Relaxed structures: AsSe2S3F

In AsSe2S3F, every As atom was replaced by P, Sb or Bi. Each began in the structure of AsSe2S3F, and the atoms and the lattice relaxed within its symmetry.

AsSe2S3F (P1), relaxed in LDA (GPAW):
7
Lattice="4.6421 0.1497 -0.5632 -0.4088 3.8288 0.0919 -1.3397 -1.6203 8.3143" pbc="T T T"
As 0.524 0.063 0.065
F 1.733 2.951 0.245
Se 3.654 2.611 2.265
S 2.191 1.144 3.18
S 0.759 2.216 4.201
S -0.681 -0.464 6.399
Se 2.171 0.526 6.833

AsSe2S3F (P1), relaxed in BEEF-vdW (VASP) (doubtful: it relaxed to a cell whose proportions differ from the given one's by over 8%):
7
Lattice="4.7071 0.0426 -0.4986 -0.5197 4.7228 0.1551 -1.0878 -1.8204 9.2922" pbc="T T T"
F 1.823 4.122 0.12
As 0.076 4.694 0.093
Se 3.591 2.873 2.878
S 2.041 1.402 3.617
S 0.657 2.443 4.728
S -0.449 -0.454 7.431
Se 2.677 0.852 7.831

AsSe2S3F (P1), relaxed in r2SCAN+D3(BJ) (VASP):
7
Lattice="4.6627 0.0255 -0.4708 -0.5306 4.3598 0.0821 -1.1144 -1.7997 8.4501" pbc="T T T"
F 1.667 3.649 0.122
As 0 4.343 0.102
Se 3.647 2.716 2.518
S 2.109 1.256 3.22
S 0.723 2.269 4.332
S -0.486 -0.518 6.638
Se 2.477 0.59 7.024

PSe2S3F (P1), relaxed in BEEF-vdW (VASP) (doubtful: it relaxed to a cell whose proportions differ from the given one's by over 8%):
7
Lattice="4.7053 0.0832 -0.4942 -0.4665 4.6627 0.1918 -1.1377 -1.7445 9.2174" pbc="T T T"
F 1.713 4.113 0.183
Se 3.595 2.872 2.848
S 2.057 1.397 3.595
S 0.663 2.433 4.701
S -0.423 -0.433 7.461
Se 2.742 1.026 7.791
P -0.985 2.873 9.294

PSe2S3F (P1), relaxed in HSE06+D3(BJ) (our DFT code):
7
Lattice="4.6003 0.0303 -0.3326 -0.5118 4.4236 0.0858 -0.897 -1.7678 8.1228" pbc="T T T"
P -0.031 4.392 0.073
F 1.48 3.855 0.182
Se 3.745 2.714 2.549
S 2.208 1.227 3.098
S 0.823 2.215 4.242
S -0.269 -0.491 6.459
Se 2.702 0.791 6.861

PSe2S3F (P1), relaxed in LDA (CP2K) (doubtful: it relaxed to a cell whose proportions differ from the given one's by over 8%):
7
Lattice="4.662 0.1395 -0.5122 -0.4085 3.9117 0.1689 -1.2611 -1.4923 8.1846" pbc="T T T"
F 1.608 3.128 0.241
P 0.139 3.883 0.183
Se 3.695 2.723 2.342
S 2.21 1.23 3.182
S 0.779 2.267 4.229
S -0.529 -0.353 6.427
Se 2.345 0.718 6.808

SbSe2S3F (P1), relaxed in r2SCAN+D3(BJ) (VASP):
7
Lattice="4.7166 0.0456 -0.5353 -0.5212 4.2617 0.0436 -1.2239 -1.8625 8.715" pbc="T T T"
Sb 0.481 0.045 0.102
F 1.768 3.447 0.165
Se 3.685 2.654 2.508
S 2.148 1.221 3.325
S 0.744 2.261 4.378
S -0.59 -0.553 6.732
Se 2.321 0.408 7.099

SbSe2S3F (P1), relaxed in HSE06+D3(BJ) (our DFT code):
7
Lattice="4.6725 0.0376 -0.4956 -0.5243 4.2565 0.0373 -1.1606 -1.8625 8.4948" pbc="T T T"
Sb 0.456 0.05 0.111
F 1.741 3.479 0.192
Se 3.668 2.625 2.478
S 2.139 1.186 3.223
S 0.742 2.217 4.303
S -0.512 -0.542 6.548
Se 2.351 0.422 6.909

BiSe2S3F (P1), relaxed in LDA (GPAW):
7
Lattice="4.5978 -0.1639 -0.6074 -0.7014 4.036 -0.0013 -1.264 -1.8068 8.5584" pbc="T T T"
Bi 0.289 0.122 0.22
F 1.602 3.335 0.455
Se 3.414 2.358 2.343
S 1.828 0.872 3.019
S 0.53 1.86 4.234
S -0.368 -0.484 6.603
Se 2.11 0.086 6.566

BiSe2S3F (P1), relaxed in r2SCAN+D3(BJ) (VASP):
7
Lattice="4.6975 -0.0841 -0.5459 -0.6354 4.2386 -0.0132 -1.1885 -1.9228 8.7727" pbc="T T T"
Bi 0.377 0.103 0.149
F 1.749 3.497 0.327
Se 3.619 2.457 2.47
S 2.041 1.04 3.23
S 0.679 2.062 4.341
S -0.519 -0.54 6.738
Se 2.253 0.162 6.991

BiSe2S3F (P1), relaxed in HSE06+D3(BJ) (our DFT code):
7
Lattice="4.6661 -0.1355 -0.5647 -0.6818 4.1712 -0.0043 -1.2044 -1.8675 8.6555" pbc="T T T"
Bi 0.347 0.082 0.144
F 1.642 3.43 0.388
Se 3.539 2.405 2.456
S 1.952 0.997 3.127
S 0.613 1.986 4.308
S -0.442 -0.48 6.673
Se 2.232 0.117 6.768

SbSe2S3F (P1), held on the lattice of AsSe2S3F, relaxed in rVV10 (our DFT code):
7
Lattice="4.7523 0.1018 -0.5369 -0.4672 4.1854 0.1069 -1.273 -1.7171 8.5736" pbc="T T T"
Sb 0.495 0.106 0.144
F 1.864 3.325 0.314
Se 3.7 2.701 2.441
S 2.166 1.21 3.295
S 0.738 2.277 4.362
S -0.557 -0.372 6.573
Se 2.315 0.595 6.974

SbSe2S3F (P1), held on the lattice of AsSe2S3F, relaxed in BEEF-vdW (VASP) (doubtful: it relaxed to a cell whose proportions differ from the given one's by over 8%):
7
Lattice="4.7067 0.0388 -0.4954 -0.5233 4.7255 0.156 -1.0807 -1.8179 9.286" pbc="T T T"
F 1.903 4.04 0.161
Sb -0.018 4.7 0.181
Se 3.656 2.929 2.888
S 2.106 1.458 3.644
S 0.723 2.511 4.734
S -0.5 -0.437 7.3
Se 2.551 0.738 7.787

SbSe2S3F (P1), held on the lattice of AsSe2S3F, relaxed in r2SCAN+D3(BJ) (VASP):
7
Lattice="4.6626 0.0256 -0.47 -0.5309 4.3603 0.0793 -1.1127 -1.8051 8.4521" pbc="T T T"
Sb 0.463 0.038 0.113
F 1.76 3.58 0.2
Se 3.67 2.71 2.511
S 2.137 1.253 3.259
S 0.751 2.296 4.328
S -0.499 -0.465 6.509
Se 2.39 0.519 6.953

SbSe2S3F (P1), held on the lattice of AsSe2S3F, relaxed in HSE06+D3(BJ) (our DFT code) (doubtful: it relaxed to a cell whose proportions differ from the given one's by over 8%):
7
Lattice="4.6188 0.0306 -0.4255 -0.5217 4.3658 0.0751 -1.0438 -1.8062 8.2632" pbc="T T T"
Sb 0.438 0.048 0.121
F 1.743 3.626 0.23
Se 3.661 2.691 2.496
S 2.14 1.227 3.174
S 0.758 2.265 4.266
S -0.416 -0.454 6.356
Se 2.436 0.56 6.803

SbSe2S3F (P1), held on the lattice of AsSe2S3F, relaxed in LDA (CP2K):
7
Lattice="4.6429 0.1822 -0.5656 -0.3779 3.8174 0.111 -1.35 -1.5885 8.3742" pbc="T T T"
Sb 0.537 0.216 0.165
F 1.844 2.729 0.368
Se 3.666 2.588 2.275
S 2.204 1.125 3.248
S 0.777 2.217 4.231
S -0.717 -0.307 6.312
Se 2.122 0.645 6.825
